Relaxed structures: Pb4S3Se

In Pb4S3Se, one Se atom in 4 was replaced by Cl, As or Te. All runs used one cell of 32 atoms, in which the atoms and the lattice relaxed.

Pb4S3Se (Pmmm), relaxed in rVV10:
{"group": "Pmmm", "cell": {"a": 4.3, "b": 6.088, "c": 8.605}, "sites": [["Pb", "1e", 0, 0.5, 0], ["Pb", "1g", 0, 0.5, 0.5], ["Pb", "2s", 0.5, 0, 0.2578], ["S", "1c", 0, 0, 0.5], ["S", "2t", 0.5, 0.5, 0.2513], ["Se", "1a", 0, 0, 0]]}

Cl substituting for Se in Pb4S3Se (Pmmm), 1 in 4, relaxed in rVV10:
{"group": "Fmm2", "cell": {"a": 17.078, "b": 17.345, "c": 12.172}, "sites": [["Cl", "4a", 0, 0, 0.1876], ["Pb", "4a", 0, 0, 0.4415], ["Pb", "4a", 0, 0, 0.9335], ["Pb", "8b", 0.25, 0.25, 0.4375], ["Pb", "8c", 0, 0.25, 0.4375], ["Pb", "8d", 0.25, 0, 0.9375], ["Pb", "16e", 0.125, 0.1285, 0.6876], ["Pb", "16e", 0.1276, 0.1322, 0.1875], ["S", "8b", 0.25, 0.25, 0.1876], ["S", "8c", 0, 0.2498, 0.6873], ["S", "16e", 0.1247, 0.1254, 0.4368], ["S", "16e", 0.1247, 0.1253, 0.9381], ["Se", "4a", 0, 0, 0.6875], ["Se", "8d", 0.2487, 0, 0.1875]]}

As substituting for Se in Pb4S3Se (Pmmm), 1 in 4, relaxed in rVV10:
{"group": "Fmm2", "cell": {"a": 17.173, "b": 17.183, "c": 12.132}, "sites": [["As", "4a", 0, 0, 0.4375], ["Pb", "4a", 0, 0, 0.1904], ["Pb", "4a", 0, 0, 0.6845], ["Pb", "8b", 0.25, 0.25, 0.1875], ["Pb", "8c", 0, 0.2499, 0.1875], ["Pb", "8d", 0.2499, 0, 0.6874], ["Pb", "16e", 0.1266, 0.1229, 0.4374], ["Pb", "16e", 0.1295, 0.1254, 0.9374], ["S", "8b", 0.25, 0.25, 0.4376], ["S", "8d", 0.2497, 0, 0.9376], ["S", "16e", 0.1257, 0.1251, 0.1872], ["S", "16e", 0.1258, 0.1251, 0.6879], ["Se", "4a", 0, 0, 0.9376], ["Se", "8c", 0, 0.2495, 0.9375]]}

Te substituting for Se in Pb4S3Se (Pmmm), 1 in 4, relaxed in rVV10:
{"group": "Fmm2", "cell": {"a": 17.256, "b": 17.281, "c": 12.233}, "sites": [["Pb", "4a", 0, 0, 0.4436], ["Pb", "4a", 0, 0, 0.9316], ["Pb", "8b", 0.25, 0.25, 0.4371], ["Pb", "8c", 0, 0.25, 0.4371], ["Pb", "8d", 0.25, 0, 0.4374], ["Pb", "16e", 0.1251, 0.1288, 0.6873], ["Pb", "16e", 0.1278, 0.1321, 0.1872], ["S", "8b", 0.25, 0.25, 0.1879], ["S", "8c", 0, 0.2494, 0.6879], ["S", "16e", 0.1252, 0.126, 0.4382], ["S", "16e", 0.1252, 0.1259, 0.9371], ["Se", "4a", 0, 0, 0.6877], ["Se", "8d", 0.2499, 0, 0.6876], ["Te", "4a", 0, 0, 0.1877]]}
